Relaxed structures: Rb2BrI

One point defect at a time was put into Rb2BrI: Br-on-I antisite; Rb vacancy (next to 4 Br and 2 I); H interstitial. The perfect cell has 32 atoms. Its lattice was held, and the atoms relaxed.

A neutral Br-on-I antisite in Rb2BrI (P4/mmm), 32-atom cell, relaxed in PBEsol (VASP):
{"group": "I4/mmm", "cell": {"a": 14.203, "c": 14.205}, "sites": [["Br", "2a", 0, 0, 0], ["Br", "16n", 0, 0.249, 0.2488], ["I", "2b", 0, 0, 0.5], ["I", "4c", 0, 0.5, 0], ["I", "8h", 0.2497, 0.2497, 0], ["Rb", "4d", 0, 0.5, 0.25], ["Rb", "4e", 0, 0, 0.2435], ["Rb", "8f", 0.25, 0.25, 0.25], ["Rb", "8i", 0, 0.243, 0], ["Rb", "8j", 0, 0.25, 0.5]]}

A neutral Rb vacancy (next to 4 Br and 2 I) in Rb2BrI (P4/mmm), 32-atom cell, spin-polarized, relaxed in PBEsol (VASP):
{"group": "I4/mmm", "cell": {"a": 14.203, "c": 14.205}, "sites": [["Br", "8i", 0, 0.2478, 0], ["Br", "8j", 0, 0.2653, 0.5], ["I", "4d", 0, 0.5, 0.25], ["I", "4e", 0, 0, 0.2512], ["I", "8f", 0.25, 0.25, 0.25], ["Rb", "2a", 0, 0, 0], ["Rb", "4c", 0, 0.5, 0], ["Rb", "8h", 0.2477, 0.2477, 0.5], ["Rb", "16n", 0, 0.2494, 0.2543]]}

A neutral H interstitial in Rb2BrI (P4/mmm), 32-atom cell, spin-polarized, relaxed in PBEsol (VASP):
{"group": "Fmm2", "cell": {"a": 20.086, "b": 20.086, "c": 14.205}, "sites": [["Br", "8c", 0, 0.1249, 0.0633], ["Br", "8c", 0, 0.1275, 0.5648], ["Br", "16e", 0.2496, 0.1243, 0.5631], ["H", "4a", 0, 0, 0.4132], ["I", "8d", 0.123, 0, 0.3128], ["I", "8d", 0.1247, 0, 0.8124], ["I", "16e", 0.126, 0.2496, 0.8136], ["Rb", "8c", 0, 0.1255, 0.814], ["Rb", "8c", 0, 0.1267, 0.3139], ["Rb", "8d", 0.121, 0, 0.5619], ["Rb", "8d", 0.125, 0, 0.0623], ["Rb", "16e", 0.1257, 0.2495, 0.0636], ["Rb", "16e", 0.2498, 0.1243, 0.3131]]}
